Computed properties of ScBN2 (P-6m2)

This crystal was derived from AlBN2 (P-6m2; itself made from BN by substitution) by replacing Al by Sc.

The geometry is from rev-vdW-DF2 (Quantum ESPRESSO, 50 Ry cutoff) under symmetry constraints.

Computing times, on virtual CPUs of a shared server
Method | k-points | One run
rev-vdW-DF2 (Quantum ESPRESSO) | 15×15×6 | 4.1 min on 2 CPUs
TPSS (VASP) | 15×15×6 | not given
One run is the wall time to compute the 4-atom cell from scratch, at fixed geometry with those k-points, plus any analysis of its bands, orbitals and charges, which differs between methods.

The cell's proportions changed by 40% as it relaxed. A machine-learned potential finds that this structure, once disturbed, distorts and gains at least 1223 meV per atom.

The crystal is hexagonal (P-6m2). Its primitive cell in POSCAR format:
ScBN2
1.0
3.2104 0 0
-1.6052 2.7803 0
0 0 4.8953
B N Sc
1 2 1
Direct
0 0 0
0.3333 0.6667 0
0.6667 0.3333 0.5
0.3333 0.6667 0.5

Sc has 3 N at 1.85 Å; B has 3 N at 1.85 Å.

Formation energy (eV/atom): rev-vdW-DF2 gives −0.045
Volume per atom (Å³): rev-vdW-DF2 gives 10.92

It has no band gap in rev-vdW-DF2. Local-orbital LDA in the program SIESTA disagrees on the formation energy, giving −0.418 eV/atom.